Relaxed structures: BaPbZr2O6

In BaPbZr2O6, a fraction x of the Pb atoms was replaced by Ca. Every composition used one cell of 20 atoms with 2 of these sites, and the atoms and the lattice relaxed.

BaPbZr2O6 (P4/mmm), relaxed in LDA (GPAW):
{"group": "P4/mmm", "cell": {"a": 4.118, "c": 8.23}, "sites": [["Ba", "1a", 0, 0, 0], ["O", "1c", 0.5, 0.5, 0], ["O", "1d", 0.5, 0.5, 0.5], ["O", "4i", 0, 0.5, 0.2514], ["Pb", "1b", 0, 0, 0.5], ["Zr", "2h", 0.5, 0.5, 0.2527]]}
